Relaxed structures: Ti3PO2

In Ti3PO2, every P atom was replaced by N, As or Sb. Each began in the structure of Ti3PO2, and the atoms and the lattice relaxed within its symmetry.

Ti3PO2 (P-3m1), unstable to distortion according to a learned potential, relaxed in r2SCAN (our DFT code):
{"group": "P-3m1", "cell": {"a": 3.169, "c": 7.92}, "sites": [["O", "2d", "1/3", "2/3", 0.8586], ["P", "1b", 0, 0, 0.5], ["Ti", "1a", 0, 0, 0], ["Ti", "2d", "1/3", "2/3", 0.2927]]}

Ti3PO2 (P-3m1), unstable to distortion according to a learned potential, relaxed in PBEsol (Quantum ESPRESSO):
{"group": "P-3m1", "cell": {"a": 3.122, "c": 7.952}, "sites": [["O", "2d", "1/3", "2/3", 0.8582], ["P", "1b", 0, 0, 0.5], ["Ti", "1a", 0, 0, 0], ["Ti", "2d", "1/3", "2/3", 0.2905]]}

Ti3PO2 (P-3m1), unstable to distortion according to a learned potential, relaxed in OFR2 (VASP):
{"group": "P-3m1", "cell": {"a": 3.156, "c": 7.906}, "sites": [["O", "2d", "1/3", "2/3", 0.858], ["P", "1b", 0, 0, 0.5], ["Ti", "1a", 0, 0, 0], ["Ti", "2d", "1/3", "2/3", 0.2908]]}

Ti3PO2 (P-3m1), unstable to distortion according to a learned potential, relaxed in r2SCAN+rVV10 (VASP):
{"group": "P-3m1", "cell": {"a": 3.168, "c": 7.908}, "sites": [["O", "2d", "1/3", "2/3", 0.8583], ["P", "1b", 0, 0, 0.5], ["Ti", "1a", 0, 0, 0], ["Ti", "2d", "1/3", "2/3", 0.2929]]}

Ti3PO2 (P-3m1), unstable to distortion according to a learned potential, relaxed in HSE06 (our DFT code):
{"group": "P-3m1", "cell": {"a": 3.15, "c": 7.867}, "sites": [["O", "2d", "1/3", "2/3", 0.8571], ["P", "1b", 0, 0, 0.5], ["Ti", "1a", 0, 0, 0], ["Ti", "2d", "1/3", "2/3", 0.2898]]}

Ti3PO2 (P-3m1), unstable to distortion according to a learned potential, relaxed in HISS (our DFT code):
{"group": "P-3m1", "cell": {"a": 3.155, "c": 7.77}, "sites": [["O", "2d", "1/3", "2/3", 0.8559], ["P", "1b", 0, 0, 0.5], ["Ti", "1a", 0, 0, 0], ["Ti", "2d", "1/3", "2/3", 0.2893]]}

Ti3NO2 (P-3m1), unstable to distortion according to a learned potential, relaxed in r2SCAN (our DFT code):
{"group": "P-3m1", "cell": {"a": 2.966, "c": 7.605}, "sites": [["N", "1b", 0, 0, 0.5], ["O", "2d", "1/3", "2/3", 0.8272], ["Ti", "1a", 0, 0, 0], ["Ti", "2d", "1/3", "2/3", 0.3507]]}

Ti3NO2 (P-3m1), unstable to distortion according to a learned potential, relaxed in PBEsol (Quantum ESPRESSO):
{"group": "P-3m1", "cell": {"a": 2.949, "c": 7.535}, "sites": [["N", "1b", 0, 0, 0.5], ["O", "2d", "1/3", "2/3", 0.8286], ["Ti", "1a", 0, 0, 0], ["Ti", "2d", "1/3", "2/3", 0.3494]]}

Ti3NO2 (P-3m1), unstable to distortion according to a learned potential, relaxed in OFR2 (VASP):
{"group": "P-3m1", "cell": {"a": 2.958, "c": 7.586}, "sites": [["N", "1b", 0, 0, 0.5], ["O", "2d", "1/3", "2/3", 0.827], ["Ti", "1a", 0, 0, 0], ["Ti", "2d", "1/3", "2/3", 0.35]]}

Ti3NO2 (P-3m1), unstable to distortion according to a learned potential, relaxed in r2SCAN+rVV10 (VASP):
{"group": "P-3m1", "cell": {"a": 2.965, "c": 7.607}, "sites": [["N", "1b", 0, 0, 0.5], ["O", "2d", "1/3", "2/3", 0.8268], ["Ti", "1a", 0, 0, 0], ["Ti", "2d", "1/3", "2/3", 0.3503]]}

Ti3NO2 (P-3m1), unstable to distortion according to a learned potential, relaxed in HSE06 (our DFT code):
{"group": "P-3m1", "cell": {"a": 2.924, "c": 7.721}, "sites": [["N", "1b", 0, 0, 0.5], ["O", "2d", "1/3", "2/3", 0.8214], ["Ti", "1a", 0, 0, 0], ["Ti", "2d", "1/3", "2/3", 0.3537]]}

Ti3NO2 (P-3m1), unstable to distortion according to a learned potential, relaxed in HISS (our DFT code):
{"group": "P-3m1", "cell": {"a": 2.913, "c": 7.716}, "sites": [["N", "1b", 0, 0, 0.5], ["O", "2d", "1/3", "2/3", 0.8197], ["Ti", "1a", 0, 0, 0], ["Ti", "2d", "1/3", "2/3", 0.3544]]}

Ti3AsO2 (P-3m1), unstable to distortion according to a learned potential, relaxed in PBEsol (Quantum ESPRESSO):
{"group": "P-3m1", "cell": {"a": 3.143, "c": 8.169}, "sites": [["As", "1b", 0, 0, 0.5], ["O", "2d", "1/3", "2/3", 0.8613], ["Ti", "1a", 0, 0, 0], ["Ti", "2d", "1/3", "2/3", 0.2725]]}

Ti3AsO2 (P-3m1), unstable to distortion according to a learned potential, relaxed in OFR2 (VASP):
{"group": "P-3m1", "cell": {"a": 3.183, "c": 8.072}, "sites": [["As", "1b", 0, 0, 0.5], ["O", "2d", "1/3", "2/3", 0.8604], ["Ti", "1a", 0, 0, 0], ["Ti", "2d", "1/3", "2/3", 0.2735]]}

Ti3AsO2 (P-3m1), unstable to distortion according to a learned potential, relaxed in r2SCAN+rVV10 (VASP):
{"group": "P-3m1", "cell": {"a": 3.199, "c": 8.065}, "sites": [["As", "1b", 0, 0, 0.5], ["O", "2d", "1/3", "2/3", 0.861], ["Ti", "1a", 0, 0, 0], ["Ti", "2d", "1/3", "2/3", 0.2749]]}

Ti3AsO2 (P-3m1), unstable to distortion according to a learned potential, relaxed in HSE06 (our DFT code):
{"group": "P-3m1", "cell": {"a": 3.183, "c": 8.02}, "sites": [["As", "1b", 0, 0, 0.5], ["O", "2d", "1/3", "2/3", 0.8598], ["Ti", "1a", 0, 0, 0], ["Ti", "2d", "1/3", "2/3", 0.2714]]}

Ti3AsO2 (P-3m1), unstable to distortion according to a learned potential, relaxed in HISS (our DFT code):
{"group": "P-3m1", "cell": {"a": 3.184, "c": 7.946}, "sites": [["As", "1b", 0, 0, 0.5], ["O", "2d", "1/3", "2/3", 0.8596], ["Ti", "1a", 0, 0, 0], ["Ti", "2d", "1/3", "2/3", 0.2715]]}

Ti3SbO2 (P-3m1), unstable to distortion according to a learned potential, relaxed in PBEsol (Quantum ESPRESSO):
{"group": "P-3m1", "cell": {"a": 3.071, "c": 9.249}, "sites": [["O", "2d", "1/3", "2/3", 0.8755], ["Sb", "1b", 0, 0, 0.5], ["Ti", "1a", 0, 0, 0], ["Ti", "2d", "1/3", "2/3", 0.2505]]}

Ti3SbO2 (P-3m1), unstable to distortion according to a learned potential, relaxed in OFR2 (VASP):
{"group": "P-3m1", "cell": {"a": 3.074, "c": 9.318}, "sites": [["O", "2d", "1/3", "2/3", 0.8772], ["Sb", "1b", 0, 0, 0.5], ["Ti", "1a", 0, 0, 0], ["Ti", "2d", "1/3", "2/3", 0.2521]]}

Ti3SbO2 (P-3m1), unstable to distortion according to a learned potential, relaxed in r2SCAN+rVV10 (VASP):
{"group": "P-3m1", "cell": {"a": 3.078, "c": 9.381}, "sites": [["O", "2d", "1/3", "2/3", 0.8779], ["Sb", "1b", 0, 0, 0.5], ["Ti", "1a", 0, 0, 0], ["Ti", "2d", "1/3", "2/3", 0.2527]]}

Ti3SbO2 (P-3m1), unstable to distortion according to a learned potential, relaxed in HSE06 (our DFT code):
{"group": "P-3m1", "cell": {"a": 3.056, "c": 9.375}, "sites": [["O", "2d", "1/3", "2/3", 0.8794], ["Sb", "1b", 0, 0, 0.5], ["Ti", "1a", 0, 0, 0], ["Ti", "2d", "1/3", "2/3", 0.252]]}

Ti3SbO2 (P-3m1), unstable to distortion according to a learned potential, relaxed in HISS (our DFT code):
{"group": "P-3m1", "cell": {"a": 3.048, "c": 9.334}, "sites": [["O", "2d", "1/3", "2/3", 0.8805], ["Sb", "1b", 0, 0, 0.5], ["Ti", "1a", 0, 0, 0], ["Ti", "2d", "1/3", "2/3", 0.2538]]}

Ti3AsO2 (P-3m1), held on the lattice of Ti3PO2, relaxed in r2SCAN (our DFT code):
{"group": "P-3m1", "cell": {"a": 3.169, "c": 7.919}, "sites": [["As", "1b", 0, 0, 0.5], ["O", "2d", "1/3", "2/3", 0.8606], ["Ti", "1a", 0, 0, 0], ["Ti", "2d", "1/3", "2/3", 0.2746]]}

Ti3AsO2 (P-3m1), held on the lattice of Ti3PO2, relaxed in PBEsol (Quantum ESPRESSO):
{"group": "P-3m1", "cell": {"a": 3.122, "c": 7.952}, "sites": [["As", "1b", 0, 0, 0.5], ["O", "2d", "1/3", "2/3", 0.8604], ["Ti", "1a", 0, 0, 0], ["Ti", "2d", "1/3", "2/3", 0.2727]]}

Ti3AsO2 (P-3m1), held on the lattice of Ti3PO2, relaxed in OFR2 (VASP):
{"group": "P-3m1", "cell": {"a": 3.156, "c": 7.906}, "sites": [["As", "1b", 0, 0, 0.5], ["O", "2d", "1/3", "2/3", 0.8599], ["Ti", "1a", 0, 0, 0], ["Ti", "2d", "1/3", "2/3", 0.2738]]}

Ti3AsO2 (P-3m1), held on the lattice of Ti3PO2, relaxed in r2SCAN+rVV10 (VASP):
{"group": "P-3m1", "cell": {"a": 3.168, "c": 7.908}, "sites": [["As", "1b", 0, 0, 0.5], ["O", "2d", "1/3", "2/3", 0.8605], ["Ti", "1a", 0, 0, 0], ["Ti", "2d", "1/3", "2/3", 0.2751]]}

Ti3AsO2 (P-3m1), held on the lattice of Ti3PO2, relaxed in HSE06 (our DFT code):
{"group": "P-3m1", "cell": {"a": 3.145, "c": 7.886}, "sites": [["As", "1b", 0, 0, 0.5], ["O", "2d", "1/3", "2/3", 0.8596], ["Ti", "1a", 0, 0, 0], ["Ti", "2d", "1/3", "2/3", 0.272]]}

Ti3AsO2 (P-3m1), held on the lattice of Ti3PO2, relaxed in HISS (our DFT code):
{"group": "P-3m1", "cell": {"a": 3.155, "c": 7.769}, "sites": [["As", "1b", 0, 0, 0.5], ["O", "2d", "1/3", "2/3", 0.8589], ["Ti", "1a", 0, 0, 0], ["Ti", "2d", "1/3", "2/3", 0.2723]]}
